Orthorhombic WRuIrCu from first principles

This crystal was modelled from WRuIrCo (Pmmm) by replacing Co by Cu.

How was it computed?
We optimised the atoms and lattice with plane-wave r2SCAN in our DFT code, keeping the symmetry. For comparison we relaxed it with the hybrid HSE06 (our DFT code).

Computing times, on virtual CPUs of a shared AMD EPYC server
Method | k-points | One run
r2SCAN (our DFT code) | 11×11×10 | 73 s on 1 CPU
mBEEF (VASP) | 11×11×10 | not given
r2SCAN+rVV10 (our DFT code) | 11×11×10 | 40 s on 1 CPU
HSE06 (our DFT code) | 9×9×8 | 59 s on 4 CPUs
RPA@r2SCAN (VASP) | n/a | not given
One run is the wall time to compute the 4-atom cell from scratch, at fixed geometry with those k-points, plus any analysis of its bands, orbitals and charges, which differs between methods. The RPA's time for a cell covers about twenty starts of its program, on the primitive cell and several k-meshes, which count as one run.

A machine-learned potential finds that this structure, once disturbed, distorts and gains at least 15 meV per atom. The plasma energy is the unscreened one, from the bands' slopes on the Fermi surface, which was sampled on a fine grid of its own, and not on the k-mesh. It is not the plasmon's energy, which is shifted by transitions between bands. Among metals that have been measured, Drude fits to optical data mostly come within 10% of such values for simple and noble metals. They are up to about 40% lower for transition metals and their compounds, and lower still for strongly correlated ones. The mean over directions is a root mean square. Spin-orbit coupling can matter with Ir and W: in tests on metals with 5d elements, it lowered the plasma energy by 5% typically and 17% at most. The product ρλ of resistivity and mean free path follows from the Fermi surface alone, which was sampled on a fine grid of its own, and not on the k-mesh. It assumes one mean free path λ for all electrons, and gives neither ρ nor λ by itself. The smaller it is, the less resistivity a thin film's or wire's surfaces add. As a guide to real films it is rough: among metals that have been measured, fits to resistivity against thickness match it for some, and are larger for most, at times tenfold. The mean over directions is a harmonic one. Spin-orbit coupling can matter with Ir and W: in tests on W and Pt, it raised ρλ by 10 to 25%. HSE06 tends to make a metal's bands too wide and its moments too large, so a GGA is often nearer to measurement.

What does the calculation predict?
Property | r2SCAN | HSE06
Formation energy (eV/atom) | 0.056 | 0.065
Volume per atom (Å³) | 13.81 | 13.72
Drude plasma energy (mean over directions), in eV | 4.09 | n/a
Resistivity times mean free path, ρλ (mean over directions), in 10⁻¹⁶ Ω m² | 15.2 | n/a

It has no band gap in r2SCAN, and the states at the Fermi level are mainly Ru d, W d and Ir d. It has none in HSE06 either. The machine-learned potential SevenNet-0 disagrees on the formation energy, giving −0.069 eV/atom.

What is known of its stability?
At 0 K, HSE06 finds no imaginary vibration at the zone centre, though the machine-learned potential SevenNet-0 finds it unstable, with imaginary vibration in a supercell of 32 atoms (down to 62i cm⁻¹). In r2SCAN it is unstable against its elements. The RPA's numerical error is about 5 meV per atom in a crystal with a clear gap and 15 in one without, or at times three times that, so it doesn't resolve smaller differences. In RPA@r2SCAN (VASP), at the r2SCAN geometry, this crystal's formation energy from the elements is 0.082 eV/atom.

Where are the atoms?
data_WRuIrCu
_symmetry_space_group_name_H-M 'Pmmm'
_symmetry_Int_Tables_number 47
_cell_length_a 3.55
_cell_length_b 3.894
_cell_length_c 3.996
_cell_angle_alpha 90
_cell_angle_beta 90
_cell_angle_gamma 90
loop_
_atom_site_label
_atom_site_fract_x
_atom_site_fract_y
_atom_site_fract_z
Cu1 0 0.5 0.5
Ru1 0.5 0.5 0
W1 0 0 0
Ir1 0.5 0 0.5